Computed properties of Y2Rh (Fm-3m)

Y2Rh was derived from La2Rh (R-3m) by replacing La by Y.

We optimised the atoms and lattice with plane-wave PBEsol in our DFT code, keeping the symmetry. For comparison we relaxed it with the machine-learned potential SevenNet-0, r2SCAN (VASP) and TM (VASP).

Computing times, on virtual CPUs of a shared AMD EPYC server
Method | k-points | One run
PBEsol (our DFT code) | 11×11×11 | 21 s on 1 CPU
r2SCAN (VASP) | 11×11×11 | not given
TM (VASP) | 11×11×11 | not given
RPA@r2SCAN (VASP) | n/a | not given
SevenNet-0 | n/a | under 1 s on 1 CPU
PBEsol+DMFT (w2dynamics) | 8×8×8 | not given
One run is the wall time to compute the 3-atom cell from scratch, at fixed geometry with those k-points, plus any analysis of its bands, orbitals and charges, which differs between methods. The RPA's time for a cell covers about twenty starts of its program, on the primitive cell and several k-meshes, which count as one run. DMFT's k-points and times are for primitive cells, which can have fewer atoms, and one run covers its bands and all the iterations of its loop.

The cell's proportions changed by 63% as it relaxed. PBEsol: This metal's shear constants change too much with the k-mesh or smearing to give. The Fermi velocity is from interpolated bands, which at times puts it 10 to 20% too low. TM is Tao and Mo's meta-GGA, which comes from an expansion of the density matrix. The density of states is a broadened average over interpolated bands, and can be 20% or more from the value at the Fermi level itself. A review of the runs doubts the highest phonon at Γ, formation energy, density of states, mean Fermi velocity and volume per atom from r2SCAN (VASP), as this method may have relaxed the cell to another structure than the given one.

The crystal is cubic (Fm-3m). Its primitive cell in extended XYZ format, in Å:
3
Lattice="4.7494 0 0 2.3747 -4.1131 0 0 2.7421 -3.8778" pbc="T T T"
Rh 0 0 0
Y 2.375 -1.371 -0.969
Y 4.749 0 -2.908

Property | PBEsol | SevenNet-0 | r2SCAN | TM
Formation energy (eV/atom) | −0.516 | −0.584 | −0.607 | −0.410
Volume per atom (Å³) | 25.25 | 26.69 | 26.29 | 25.80
Bulk modulus (GPa) | 76 | 77 | n/a | n/a
Density of states at E_F (states/eV per atom) | 0.97 | n/a | 0.83 | 0.98
Highest phonon at Γ (cm⁻¹) | 171 | 161 | 188 | n/a
Mean Fermi velocity (10⁵ m/s) | 4.2 | n/a | 4.2 | 4.1

It has no band gap in PBEsol. The hybrid HSE06 in our DFT code has no result, as it relaxes the crystal to another structure. Dynamical mean-field theory (PBEsol+DMFT in w2dynamics; U = 4.5 eV and J = 0.67 eV on Rh d) describes the paramagnet at 600 K. Such results depend on U and J. The paramagnet is a Fermi liquid. It has a mass enhancement of 1.0 and no large unscreened d moment.

At 0 K, SevenNet-0 finds no imaginary vibration in a supercell of 24 atoms. The RPA's numerical error is about 5 meV per atom in a crystal with a clear gap and 15 in one without, or at times three times that, so it doesn't resolve smaller differences. In RPA@r2SCAN (VASP), at the PBEsol geometry and so with some strain energy, this crystal's formation energy from the elements is −0.508 eV/atom.